Relaxed structures from a DFT study of P on O's site in HfZrO4 (Cmmm)

They can include metastable forms and reference structures, such as a clean host or a free molecule. Learned potentials proposed many of the starting structures, and made any amorphous part.

A periodic cell (Hf24O95PZr24, charge +5), relaxed in r2SCAN:
144
Lattice="-13.71 0 0 -6.855 -6.8707 9.7154 -6.855 6.8707 9.7154" pbc="T T T"
Zr -3.43 0.022 1.69
Zr -10.14 -0.001 1.768
O -15.743 0.016 3.22
O -11.584 0.006 3.252
O -8.904 0.002 3.276
Hf -6.79 -0.044 3.284
O -4.743 -0.022 3.268
Hf -13.654 0.069 3.275
Zr -13.715 -3.376 4.849
O -3.41 -2.106 4.832
O -3.42 2.096 4.804
Zr -6.885 3.395 4.838
O -10.268 -2.098 4.885
O -13.693 -1.284 4.852
O -6.861 -1.323 4.892
Zr -17.077 0.001 4.876
Zr -10.298 0.006 4.944
O -6.843 1.321 4.852
O -13.701 1.359 4.879
O -10.288 2.117 4.885
Hf -17.144 -3.362 6.386
Hf -17.202 3.288 6.436
O -15.078 -3.485 6.485
O -8.187 -3.506 6.521
O -12.372 -3.441 6.475
Hf -10.284 -3.436 6.492
O -5.511 -3.375 6.471
O -15.776 -0.012 6.489
Hf -13.699 0.007 6.482
O -11.624 0.01 6.511
O -8.92 0.02 6.496
Hf -6.838 0.046 6.474
O -4.751 -0.009 6.464
O -5.54 3.409 6.467
O -15.109 3.526 6.513
O -12.389 3.503 6.498
Hf -10.292 3.458 6.491
O -8.207 3.498 6.477
O -13.675 -5.546 8.097
O -6.321 -5.542 8.144
O -17.469 -4.85 8.081
O -10.307 -4.764 8.102
Zr -13.707 -3.407 8.096
Zr -6.843 -3.257 8.099
O -17.107 -2.178 8.096
O -10.26 -2.109 8.102
O -13.711 -1.313 8.096
O -6.846 -1.267 8.104
Zr -17.137 -0.059 8.103
Zr -10.257 0.012 8.125
O -13.725 1.337 8.098
O -6.854 1.351 8.1
O -17.146 2.039 8.098
O -10.29 2.136 8.101
Zr -13.696 3.374 8.099
Zr -6.869 3.436 8.1
O -17.262 4.613 8.105
O -10.272 4.791 8.098
O -14.01 5.627 8.103
O -6.826 5.606 8.111
O -8.936 -6.814 9.715
O -15.075 -3.493 9.71
O -8.183 -3.515 9.682
O -19.212 -3.358 9.722
O -12.372 -3.444 9.721
Hf -10.284 -3.434 9.714
O -18.47 -0.009 9.729
O -15.784 -0.014 9.717
Hf -13.7 0.003 9.71
O -11.622 0.011 9.72
O -8.918 0.023 9.725
Hf -20.552 0.056 9.732
O -19.245 3.397 9.727
O -15.107 3.516 9.687
O -12.389 3.509 9.7
Hf -10.292 3.46 9.708
O -8.207 3.502 9.721
O -11.586 6.86 9.718
O -15.715 -6.782 9.824
Hf -13.573 -6.708 9.821
Hf -17.135 -3.365 9.8
Hf -17.194 3.282 9.759
Hf -7.027 6.762 9.802
O -20.45 -5.574 11.27
O -17.207 -4.791 11.31
Zr -20.563 -3.43 11.332
Zr -13.708 -3.383 11.346
O -10.264 -2.096 11.319
O -20.577 -1.319 11.313
O -13.706 -1.294 11.333
Zr -17.111 -0.006 11.329
Zr -10.275 0.013 11.312
O -13.713 1.361 11.308
O -10.285 2.125 11.316
Zr -13.741 3.488 11.329
O -17.183 4.793 11.263
O -10.28 4.784 11.335
O -20.494 5.562 11.335
O -13.69 5.598 11.324
O -13.647 -5.514 11.415
O -10.293 -4.745 11.355
O -17.121 -2.122 11.362
O -20.561 1.329 11.352
O -17.136 2.096 11.397
Zr -20.586 3.41 11.355
O -15.076 -3.449 12.944
Hf -10.296 -3.379 12.939
Hf -20.544 -0.034 12.925
O -18.463 -0.022 12.946
Hf -13.681 0.067 12.899
Hf -10.303 3.427 12.91
O -12.387 3.453 12.945
Hf -17.162 -3.456 13
O -21.917 -3.408 12.953
O -19.239 -3.425 12.968
O -12.372 -3.398 12.959
O -22.647 0.006 12.986
O -15.759 0.006 12.956
O -11.61 0.013 12.951
O -21.925 3.449 12.959
O -19.226 3.486 12.953
Hf -17.155 3.481 12.981
O -15.068 3.477 12.952
O -13.664 -1.325 14.539
Zr -17.114 0.015 14.512
Zr -10.257 0.017 14.521
O -20.489 1.369 14.497
Zr -20.599 -3.378 14.583
O -24.036 -2.093 14.645
O -17.128 -2.101 14.569
O -20.526 -1.276 14.59
O -13.665 1.299 14.604
O -17.139 2.125 14.56
O -10.33 2.115 14.572
Zr -13.72 3.43 14.579
Hf -13.8 -0.131 16.074
O -22.531 0.091 16.065
Hf -20.421 0.17 16.082
O -18.43 -0.015 16.186
O -15.759 0.053 16.214
O -11.591 0.152 16.422
Zr -22.867 -0.789 17.797
Zr -17.157 0.012 17.797
P -25.333 0.819 17.873

A periodic cell (Hf12O47PZr12, charge +5), relaxed in r2SCAN:
72
Lattice="6.855 -6.8707 0 -6.855 -6.8707 0 0 0 -9.7154" pbc="T T T"
O -1.271 -10.398 -9.71
Hf 3.419 -10.3 -9.71
O 1.378 -10.217 -9.708
P -4.574 -8.664 -9.711
O -2.124 -6.836 -9.714
Hf 0.023 -6.843 -9.711
O 2.08 -6.846 -9.711
Hf 6.6 -6.758 -9.711
O 4.644 -6.4 -9.709
Hf 3.761 -4.113 -9.707
O -1.352 -3.473 -9.708
O 1.462 -3.159 -9.711
O -3.592 -8.992 -8.463
O -0.079 -1.287 -8.17
O 0.132 -12.4 -8.12
Zr 0.086 -10.249 -8.061
O 3.471 -9.012 -8.097
O -0.02 -8.151 -8.092
O -0.015 -5.506 -8.094
O -3.468 -4.775 -8.094
Zr 3.335 -6.974 -8.021
Zr -3.175 -6.741 -7.957
Zr -0.158 -3.415 -8.013
O 3.322 -4.831 -7.939
O -4.715 -6.956 -6.582
O -1.41 -10.248 -6.543
Hf -6.826 -6.852 -6.49
O 4.801 -6.865 -6.512
O 1.316 -3.346 -6.516
O 1.319 -10.262 -6.425
Hf 3.374 -10.303 -6.426
O -2.054 -6.871 -6.384
O 2.113 -6.914 -6.416
Hf 0.066 -6.846 -6.443
Hf 3.369 -3.459 -6.419
O -1.384 -3.431 -6.431
O 0.033 -12.407 -4.852
Zr -0.123 -10.273 -4.853
O -3.467 -8.985 -4.852
O 3.452 -8.983 -4.854
O -0.01 -8.171 -4.854
Zr -3.58 -6.896 -4.853
Zr 3.562 -6.896 -4.851
O 0.066 -5.511 -4.853
O -3.492 -4.78 -4.851
O 0.06 -1.28 -4.852
O 3.392 -4.723 -4.847
Zr 0.038 -3.394 -4.85
O 1.319 -10.26 -3.28
Hf 3.373 -10.298 -3.28
O -2.051 -6.874 -3.326
O 2.114 -6.914 -3.289
Hf 0.068 -6.846 -3.265
O -1.385 -3.429 -3.273
Hf 3.368 -3.447 -3.274
O -1.408 -10.248 -3.159
Hf -6.825 -6.854 -3.215
O 4.802 -6.866 -3.193
O 1.315 -3.345 -3.183
O -4.716 -6.959 -3.126
Zr -3.174 -6.736 -1.757
O 3.325 -4.829 -1.762
Zr 3.335 -6.972 -1.684
Zr -0.163 -3.415 -1.69
O 0.136 -12.4 -1.584
Zr 0.089 -10.249 -1.643
O 3.472 -9.009 -1.607
O -0.016 -8.151 -1.614
O -0.018 -5.508 -1.613
O -3.466 -4.771 -1.613
O -0.085 -1.289 -1.534
O -3.589 -8.992 -1.246

A periodic cell (Hf12O47PZr12, charge +5), relaxed in HSE06:
72
Lattice="6.855 -6.8707 0 -6.855 -6.8707 0 0 0 -9.7154" pbc="T T T"
O -1.999 -6.974 -9.671
O 2.133 -6.847 -9.665
O 1.254 -3.571 -9.665
Hf 3.293 -3.631 -9.664
Hf 3.416 -10.255 -9.631
O 1.297 -10.233 -9.645
Hf 6.67 -6.959 -9.649
Hf 0.129 -6.65 -9.61
O 0 -12.376 -8.187
O -3.529 -8.962 -8.16
Zr -0.093 -10.209 -8.086
O 3.4 -9.011 -8.056
O 0.031 -8.14 -8.104
O -3.483 -4.845 -8.142
O 0.103 -1.279 -8.1
Zr -3.239 -6.917 -7.962
Zr 3.448 -6.897 -8.019
O -0.048 -5.5 -7.988
O 3.469 -4.792 -8.013
Zr -0.072 -3.402 -8.048
Hf 0.093 -13.599 -6.493
Hf 3.33 -10.399 -6.466
O 1.225 -10.317 -6.463
O -1.404 -10.186 -6.474
O 4.834 -6.903 -6.486
O -1.417 -3.427 -6.475
O 1.273 -3.411 -6.461
Hf 3.344 -3.363 -6.456
O -2.073 -6.943 -6.386
Hf 0.079 -6.921 -6.441
O 2.14 -6.878 -6.445
O -4.681 -6.843 -6.435
O 3.404 -8.998 -4.89
Zr 3.515 -6.886 -4.889
O -0.028 -5.504 -4.903
O 3.481 -4.788 -4.904
Zr -0.088 -3.421 -4.88
O 0.062 -1.292 -4.887
O -0.065 -12.38 -4.801
Zr -0.121 -10.227 -4.842
O -3.521 -8.983 -4.756
O 0.043 -8.16 -4.803
Zr -3.39 -6.907 -4.756
O -3.432 -4.804 -4.809
O 1.288 -10.257 -3.29
Hf 3.408 -10.24 -3.313
O 2.146 -6.854 -3.269
Hf 0.128 -6.687 -3.299
Hf 3.296 -3.622 -3.251
O 1.254 -3.539 -3.263
Hf -0.101 -0.103 -3.336
O -1.985 -6.999 -3.197
O 4.773 -6.89 -3.184
O -1.39 -3.401 -3.202
O -1.427 -10.048 -3.022
O -4.783 -6.677 -3.038
O 0.508 -12.422 -1.56
Zr 0.188 -10.218 -1.609
O -3.728 -9.167 -1.594
O 3.349 -9.037 -1.606
Zr -2.103 -8.126 -1.563
O -0.01 -8.118 -1.589
Zr 3.36 -6.948 -1.618
P -4.736 -6.096 -1.552
O -0.001 -5.506 -1.605
O 3.421 -4.876 -1.598
O -3.833 -4.817 -1.627
Zr -0.021 -3.406 -1.609
O 0.027 -1.286 -1.603
O -1.432 -10.03 -0.184
O 4.747 -6.902 -0.006
O -1.387 -3.407 -0.006

A periodic cell (Hf12O47PZr12, charge +4, net moment 1 μB), relaxed in HSE06:
72
Lattice="6.855 -6.8707 0 -6.855 -6.8707 0 0 0 -9.7154" pbc="T T T"
O 1.286 -10.284 -9.678
O 2.15 -6.849 -9.676
O 1.256 -3.566 -9.676
Hf 3.295 -3.637 -9.675
Hf 3.4 -10.272 -9.646
O -1.957 -6.984 -9.611
Hf 0.146 -6.649 -9.621
O -0.016 -12.347 -8.16
O -3.54 -8.968 -8.16
Zr -0.083 -10.189 -8.092
O 3.384 -9.025 -8.067
O 0.074 -8.127 -8.093
O -3.483 -4.861 -8.147
Zr -0.068 -3.35 -8.067
O 0.125 -1.245 -8.143
Zr 3.467 -6.914 -8.034
O -0.028 -5.474 -8.001
O 3.474 -4.802 -8.022
Zr -3.222 -6.931 -7.949
Hf 0.089 -13.632 -6.496
O 1.238 -10.302 -6.47
O -1.404 -10.165 -6.482
O 2.151 -6.872 -6.458
O 4.834 -6.931 -6.489
Hf -3.519 -3.534 -6.474
O -1.412 -3.398 -6.483
O 1.276 -3.391 -6.469
Hf 3.347 -3.381 -6.463
O -2.057 -6.946 -6.382
Hf 0.099 -6.872 -6.446
O -4.676 -6.845 -6.441
Zr -0.11 -10.206 -4.853
O 3.386 -9.014 -4.895
Zr 3.512 -6.903 -4.893
O -0.014 -5.48 -4.897
O 3.482 -4.799 -4.91
Zr -0.08 -3.368 -4.876
O 0.077 -1.26 -4.856
O -0.074 -12.35 -4.833
O -3.537 -8.99 -4.774
O 0.075 -8.143 -4.822
Zr -3.394 -6.92 -4.771
O -3.428 -4.812 -4.824
O 1.282 -10.291 -3.277
Hf 3.394 -10.258 -3.315
O 2.149 -6.852 -3.268
Hf 6.755 -6.855 -3.273
Hf 0.129 -6.69 -3.293
Hf 3.301 -3.623 -3.256
O 1.256 -3.533 -3.264
O -1.978 -7.005 -3.239
O 4.755 -6.952 -3.216
O -1.396 -3.396 -3.211
O -1.452 -10.008 -3.068
O -4.777 -6.639 -3.055
O -0.083 -12.364 -1.621
Zr 0.115 -10.339 -1.621
O -3.728 -9.189 -1.602
O 3.348 -9.053 -1.613
Zr -2.11 -8.106 -1.552
O -0.028 -8.105 -1.594
Zr 3.385 -6.961 -1.627
P -4.263 -6.33 -1.574
O -0.003 -5.492 -1.609
O -3.706 -4.853 -1.621
O 3.435 -4.887 -1.608
Zr -0.031 -3.377 -1.617
O 0.066 -1.278 -1.604
O -1.458 -9.99 -0.154
O 4.747 -6.945 -0.001
Hf 6.688 -6.838 -0.01
O -1.394 -3.406 -0.009

A periodic cell (Hf12O47PZr12, charge +3), relaxed in HSE06:
72
Lattice="6.855 -6.8707 0 -6.855 -6.8707 0 0 0 -9.7154" pbc="T T T"
O 1.264 -10.274 -9.682
Hf 3.38 -10.308 -9.656
O 2.172 -6.861 -9.684
O 4.794 -6.921 -9.705
O 1.253 -3.557 -9.677
Hf 3.301 -3.637 -9.668
O -1.402 -3.42 -9.712
Hf 0.163 -6.667 -9.621
O -1.928 -6.984 -9.543
O 0.133 -1.241 -8.156
O -0.006 -12.342 -8.142
Zr -0.091 -10.187 -8.088
O -3.548 -8.974 -8.149
O 3.382 -9.029 -8.069
O 0.094 -8.132 -8.08
O -3.488 -4.856 -8.118
Zr -0.072 -3.347 -8.069
Zr 3.497 -6.926 -8.047
O -0.006 -5.471 -8.003
O 3.465 -4.807 -8.013
Zr -3.234 -6.928 -7.932
Hf 0.08 -13.645 -6.499
Hf 3.33 -10.386 -6.461
O 1.239 -10.297 -6.465
O -1.412 -10.162 -6.473
O 2.153 -6.88 -6.469
O 4.832 -6.946 -6.474
O -1.413 -3.394 -6.475
O 1.27 -3.387 -6.465
Hf 3.34 -3.388 -6.457
O -4.693 -6.856 -6.429
O -2.062 -6.944 -6.37
Hf 0.094 -6.864 -6.443
O 3.375 -9.029 -4.861
Zr 3.487 -6.925 -4.883
O 0.012 -5.477 -4.89
O 3.463 -4.809 -4.907
Zr -0.083 -3.366 -4.865
O 0.076 -1.263 -4.851
O -0.064 -12.346 -4.848
Zr -0.109 -10.205 -4.847
O -3.553 -8.999 -4.768
O 0.1 -8.143 -4.823
O -3.447 -4.817 -4.826
Zr -3.436 -6.92 -4.738
O 1.264 -10.278 -3.26
Hf 3.374 -10.312 -3.273
O -1.959 -6.995 -3.292
Hf 6.779 -6.833 -3.27
Hf 0.138 -6.699 -3.283
Hf 3.303 -3.629 -3.25
O 1.25 -3.529 -3.252
O 2.159 -6.856 -3.24
O 4.761 -6.949 -3.238
O -1.405 -3.418 -3.211
O -1.461 -10.023 -3.104
O -4.8 -6.643 -3.038
O -0.184 -12.334 -1.648
Zr 0.064 -10.322 -1.616
O -3.728 -9.203 -1.596
O 3.371 -9.055 -1.604
O -0.062 -8.085 -1.588
Zr 3.453 -6.968 -1.614
O -0.013 -5.492 -1.6
O 3.437 -4.888 -1.601
O -3.728 -4.84 -1.586
Zr -0.047 -3.374 -1.61
O 0.027 -1.283 -1.613
Zr -2.187 -8.009 -1.55
P -4.242 -6.399 -1.489
O -1.464 -10.012 -0.11
Hf -0.064 -13.671 -0.034

A periodic cell (Hf12O47PZr12, charge +2, net moment 1 μB), relaxed in HSE06:
72
Lattice="6.855 -6.8707 0 -6.855 -6.8707 0 0 0 -9.7154" pbc="T T T"
O 1.253 -10.292 -9.682
Hf 3.37 -10.309 -9.655
O 2.203 -6.861 -9.688
O 4.859 -6.916 -9.693
Hf 3.3 -3.639 -9.664
O 1.251 -3.535 -9.67
Hf 0.192 -6.691 -9.621
O -1.928 -6.969 -9.543
O -0.052 -12.326 -8.119
Zr -0.108 -10.205 -8.085
O -3.54 -8.996 -8.144
O 3.388 -9.025 -8.075
O 0.093 -8.141 -8.085
Zr 3.568 -6.924 -8.063
O -3.474 -4.827 -8.103
Zr -0.092 -3.342 -8.067
O 0.042 -1.273 -8.121
Zr -3.321 -6.921 -8.021
O 0.009 -5.479 -8.014
O 3.469 -4.807 -8.011
Hf 0.077 -13.657 -6.504
Hf 3.329 -10.378 -6.462
O 1.236 -10.295 -6.466
O -1.416 -10.159 -6.461
Hf 0.066 -6.865 -6.452
O 2.147 -6.886 -6.489
O -1.416 -3.407 -6.46
O 1.264 -3.39 -6.463
Hf 3.335 -3.383 -6.456
O -4.719 -6.864 -6.394
O -2.076 -6.93 -6.388
O 4.822 -6.944 -6.441
O 3.358 -9.027 -4.85
Zr 3.439 -6.924 -4.882
O 0.024 -5.485 -4.881
O 3.441 -4.808 -4.904
Zr -0.083 -3.367 -4.859
O -0.075 -12.341 -4.848
Zr -0.104 -10.212 -4.846
O -3.544 -9.005 -4.769
O 0.102 -8.143 -4.82
Zr -3.394 -6.913 -4.794
O -3.438 -4.8 -4.832
O 0.056 -1.275 -4.843
O 1.258 -10.274 -3.251
Hf 3.366 -10.312 -3.27
O -1.955 -6.974 -3.272
O 4.77 -6.952 -3.26
Hf 6.792 -6.829 -3.271
Hf 0.154 -6.711 -3.267
Hf 3.304 -3.625 -3.252
O 2.169 -6.859 -3.205
O 1.251 -3.527 -3.246
O -1.409 -3.429 -3.206
O -1.462 -10.035 -3.119
O -4.793 -6.624 -3.124
O -0.228 -12.325 -1.651
Zr 0.032 -10.332 -1.613
O -3.72 -9.203 -1.597
O 3.388 -9.053 -1.601
O -0.077 -8.09 -1.583
Zr 3.556 -6.962 -1.583
O 0.006 -5.493 -1.589
O 3.445 -4.883 -1.603
O -3.76 -4.838 -1.587
Zr -0.053 -3.374 -1.603
O 0.041 -1.292 -1.611
Zr -2.205 -7.973 -1.546
P -4.323 -6.392 -1.526
O -1.473 -10.012 -0.104
Hf -6.697 -6.787 -0.029
O -1.411 -3.445 -0.004

A periodic cell (Hf12O47PZr12, charge +1), relaxed in HSE06:
72
Lattice="6.855 -6.8707 0 -6.855 -6.8707 0 0 0 -9.7154" pbc="T T T"
O 1.489 -11.035 -9.709
Hf -0.004 -6.952 -9.714
O 2.037 -6.801 -9.713
P -4.994 -5.856 -9.708
Hf -3.253 -3.455 -9.714
O 1.366 -3.463 -9.714
O 3.332 -8.959 -8.16
O -3.449 -8.909 -8.114
O 0.054 -8.26 -8.098
Zr 3.334 -6.83 -8.066
O -0.043 -5.577 -8.095
O 3.448 -4.717 -8.085
Zr 0.05 -3.494 -8.074
O 0.031 -1.359 -8.109
O -0.31 -12.432 -8.042
Zr -0.098 -10.405 -8.023
Zr -3.268 -6.806 -8.018
O -3.119 -4.692 -8.009
O 1.345 -10.384 -6.517
Hf -3.436 -10.249 -6.465
Hf 3.461 -10.233 -6.48
Hf 0.021 -6.896 -6.458
O 4.732 -6.942 -6.493
O -4.756 -6.81 -6.492
O 1.355 -3.446 -6.478
O -1.295 -3.347 -6.465
Hf 0.005 -0.016 -6.489
O -1.323 -10.262 -6.444
O -2.061 -6.853 -6.387
O 2.081 -6.826 -6.447
O -0.035 -12.424 -4.858
Zr 0.091 -10.33 -4.859
O -3.462 -8.929 -4.856
O 3.395 -8.928 -4.857
O 0.06 -8.233 -4.857
Zr -3.502 -6.796 -4.857
Zr 3.484 -6.826 -4.856
O 0.016 -5.548 -4.857
O -3.42 -4.699 -4.857
O 3.462 -4.717 -4.857
Zr -0.003 -3.432 -4.857
O 0.03 -1.327 -4.858
O -1.323 -10.264 -3.269
O -2.062 -6.852 -3.324
Hf 0.018 -6.897 -3.257
O 2.08 -6.826 -3.269
O 1.345 -10.384 -3.199
Hf -3.436 -10.248 -3.248
Hf 3.461 -10.232 -3.235
O 4.732 -6.94 -3.22
O -4.757 -6.81 -3.22
O 1.356 -3.446 -3.237
O -1.295 -3.348 -3.249
Hf 0.002 -0.016 -3.231
O -0.303 -12.435 -1.67
Zr -0.097 -10.404 -1.693
Zr -3.274 -6.804 -1.695
O -3.12 -4.692 -1.705
O 3.328 -8.96 -1.553
O -3.45 -8.909 -1.6
O 0.057 -8.26 -1.616
Zr 3.326 -6.83 -1.646
O -0.039 -5.577 -1.619
O 3.445 -4.718 -1.629
Zr 0.051 -3.496 -1.641
O 0.032 -1.361 -1.609
Hf -3.414 -10.272 0.001
O -1.284 -10.239 -0.001
O -2.091 -6.955 0
Hf 6.545 -7.044 -0.005
O 4.592 -6.856 -0.001
O -1.257 -3.344 -0.001

A periodic cell (Hf12O47PZr12, net moment 1 μB), relaxed in HSE06:
72
Lattice="6.855 -6.8707 0 -6.855 -6.8707 0 0 0 -9.7154" pbc="T T T"
O 1.333 -10.411 -9.714
O 2.056 -6.844 -9.714
P -4.875 -6.258 -9.708
O -0.248 -12.411 -8.062
Zr -0.044 -10.358 -8.087
O 3.385 -8.97 -8.133
O -3.408 -8.948 -8.101
O 0.005 -8.212 -8.071
Zr 3.35 -6.873 -8.059
O -0.034 -5.56 -8.096
O 3.41 -4.746 -8.086
Zr -0.021 -3.468 -8.088
O -0.058 -1.347 -8.1
Zr -3.169 -6.888 -8.01
O -3.177 -4.728 -8.015
O 1.341 -10.356 -6.509
Hf -3.426 -10.283 -6.468
Hf 3.446 -10.263 -6.477
Hf -6.82 -6.857 -6.499
O 4.754 -6.908 -6.49
O -4.733 -6.846 -6.51
O 1.344 -3.424 -6.504
O -1.333 -10.262 -6.446
Hf 0.04 -6.868 -6.449
O 2.099 -6.844 -6.444
O -1.31 -3.378 -6.443
O -2.03 -6.853 -6.332
O -0.002 -12.415 -4.857
Zr 0.041 -10.307 -4.857
O -3.481 -8.955 -4.857
O 3.417 -8.94 -4.859
O 0.083 -8.211 -4.858
Zr -3.518 -6.821 -4.857
Zr 3.505 -6.849 -4.857
O 0.06 -5.52 -4.856
O -3.448 -4.725 -4.856
O 3.445 -4.743 -4.856
Zr 0.034 -3.403 -4.857
O 0.038 -1.304 -4.858
O -2.031 -6.857 -3.379
O -1.333 -10.261 -3.268
Hf 0.038 -6.87 -3.265
O 2.098 -6.844 -3.271
O -1.309 -3.375 -3.273
O 1.342 -10.356 -3.206
Hf -3.425 -10.279 -3.245
Hf 3.446 -10.26 -3.239
Hf -6.822 -6.857 -3.218
O 4.753 -6.91 -3.224
O -4.734 -6.844 -3.202
O 1.344 -3.425 -3.21
O -0.247 -12.412 -1.652
Zr -3.174 -6.881 -1.704
Zr 3.347 -6.873 -1.655
O -3.17 -4.726 -1.703
Zr -0.042 -10.358 -1.627
O 3.382 -8.969 -1.581
O -3.409 -8.946 -1.613
O 0.009 -8.213 -1.643
O -0.033 -5.561 -1.619
O 3.41 -4.746 -1.629
Zr -0.021 -3.47 -1.627
O -0.055 -1.347 -1.615
O -1.351 -10.259 0
O -2.022 -6.955 0
Hf 6.522 -7.007 -0.002
Hf 0.037 -6.933 0.001
O 4.576 -6.805 0
Hf -3.419 -3.527 0
O -1.329 -3.383 0.001
O 1.324 -3.432 0.001
Hf 3.406 -3.445 0

A periodic cell (Hf12O47PZr12, charge -1), relaxed in HSE06:
72
Lattice="6.855 -6.8707 0 -6.855 -6.8707 0 0 0 -9.7154" pbc="T T T"
P -4.812 -6.086 -9.711
Hf -3.505 -3.706 -9.714
Zr -0.056 -10.321 -8.093
O -3.402 -8.984 -8.099
O 3.379 -9.014 -8.14
O -0.026 -8.188 -8.056
Zr 3.384 -6.938 -8.072
O -0.015 -5.546 -8.099
O 3.408 -4.779 -8.085
Zr -0.071 -3.449 -8.096
O -0.05 -1.325 -8.11
O -0.26 -12.383 -8.037
Zr -3.223 -6.914 -8.041
O -3.07 -4.744 -7.94
O 1.339 -10.353 -6.518
Hf 3.455 -10.266 -6.479
O -4.742 -6.856 -6.506
O 2.101 -6.863 -6.464
O 4.755 -6.929 -6.476
Hf -6.822 -6.847 -6.497
Hf 0.027 -6.848 -6.454
O 1.341 -3.424 -6.523
Hf 3.424 -3.433 -6.476
O -1.339 -10.245 -6.431
O -1.297 -3.333 -6.416
O -2.034 -6.871 -6.341
O -0.005 -12.402 -4.858
Zr 0.046 -10.292 -4.857
O -3.503 -8.975 -4.857
O 3.409 -8.943 -4.857
O 0.096 -8.197 -4.858
Zr 3.475 -6.864 -4.857
Zr -3.495 -6.83 -4.857
O 0.062 -5.503 -4.857
O 3.432 -4.762 -4.857
O -3.452 -4.736 -4.856
Zr 0.072 -3.382 -4.857
O 0.058 -1.29 -4.858
O -2.034 -6.876 -3.372
O -1.339 -10.246 -3.283
Hf 0.026 -6.85 -3.261
O 2.1 -6.863 -3.251
O -1.297 -3.333 -3.298
O 1.34 -10.352 -3.197
Hf -3.43 -10.302 -3.238
Hf 3.455 -10.264 -3.236
O -4.743 -6.854 -3.206
O 4.755 -6.928 -3.238
Hf -6.823 -6.847 -3.22
O 1.342 -3.424 -3.191
O -3.071 -4.745 -1.776
O -0.256 -12.384 -1.677
O -0.023 -8.189 -1.657
Zr -3.225 -6.91 -1.671
Zr -0.054 -10.321 -1.621
O -3.403 -8.983 -1.615
O 3.379 -9.013 -1.573
Zr 3.383 -6.938 -1.642
O -0.016 -5.547 -1.616
O 3.408 -4.779 -1.629
Zr -0.07 -3.45 -1.618
O -0.051 -1.326 -1.605
O -1.375 -10.279 0
O 1.275 -10.186 0.001
O -2.01 -6.972 0.001
Hf 0.044 -6.919 0.001
O 2.074 -6.871 0.001
Hf 6.622 -6.933 -0.002
O 4.633 -6.834 0
Hf 3.378 -3.485 0
O -1.363 -3.425 0
O 1.299 -3.422 0.001

A periodic cell (Hf12O47PZr12, charge +5), relaxed in DD-RSH-CAM:
72
Lattice="6.855 -6.8707 0 -6.855 -6.8707 0 0 0 -9.7154" pbc="T T T"
O -1.991 -6.978 -9.653
O 2.139 -6.855 -9.668
O 1.252 -3.551 -9.669
Hf 3.294 -3.631 -9.665
Hf 3.415 -10.255 -9.627
O 1.292 -10.236 -9.644
Hf 6.668 -6.967 -9.643
Hf 0.136 -6.661 -9.605
O -0.003 -12.385 -8.181
O -3.52 -8.967 -8.152
Zr -0.086 -10.209 -8.08
O 3.4 -9.014 -8.058
O 0.035 -8.141 -8.091
O -3.474 -4.841 -8.136
O 0.083 -1.281 -8.096
Zr -3.237 -6.916 -7.952
Zr 3.449 -6.897 -8.021
O -0.037 -5.501 -7.996
O 3.455 -4.793 -8.017
Zr -0.07 -3.407 -8.048
Hf 0.086 -13.606 -6.489
O 1.229 -10.318 -6.465
O -1.397 -10.197 -6.473
O 4.82 -6.898 -6.483
Hf -3.512 -3.525 -6.466
O -1.405 -3.431 -6.472
O 1.272 -3.408 -6.463
Hf 3.353 -3.369 -6.455
O -2.077 -6.933 -6.382
Hf 0.077 -6.912 -6.442
O 2.143 -6.88 -6.447
O -4.685 -6.848 -6.437
O 3.404 -8.999 -4.891
Zr 3.508 -6.883 -4.888
O -0.017 -5.506 -4.895
O 3.466 -4.788 -4.898
Zr -0.079 -3.425 -4.879
O 0.051 -1.295 -4.888
O -0.065 -12.385 -4.806
Zr -0.111 -10.226 -4.848
O -3.52 -8.984 -4.76
O 0.045 -8.157 -4.814
Zr -3.395 -6.904 -4.766
O -3.433 -4.801 -4.811
O 1.283 -10.246 -3.291
Hf 3.409 -10.235 -3.316
Hf 6.747 -6.977 -3.343
O 2.146 -6.862 -3.263
Hf 0.129 -6.696 -3.299
O 1.252 -3.526 -3.256
O -1.989 -7.001 -3.208
O 4.765 -6.886 -3.188
Hf 3.299 -3.619 -3.248
O -1.385 -3.409 -3.205
O -1.417 -10.057 -3.022
O -4.788 -6.658 -3.043
O 0.516 -12.424 -1.566
Zr 0.186 -10.215 -1.61
O -3.712 -9.181 -1.594
O 3.365 -9.042 -1.604
Zr -2.102 -8.112 -1.556
O -0.012 -8.118 -1.589
Zr 3.363 -6.948 -1.618
P -4.748 -6.074 -1.576
O 0.005 -5.512 -1.603
O 3.411 -4.88 -1.598
O -3.86 -4.8 -1.637
Zr -0.028 -3.407 -1.609
O 0.007 -1.28 -1.606
O -1.424 -10.033 -0.185
O 4.743 -6.896 -0.005
O -1.384 -3.415 -0.005
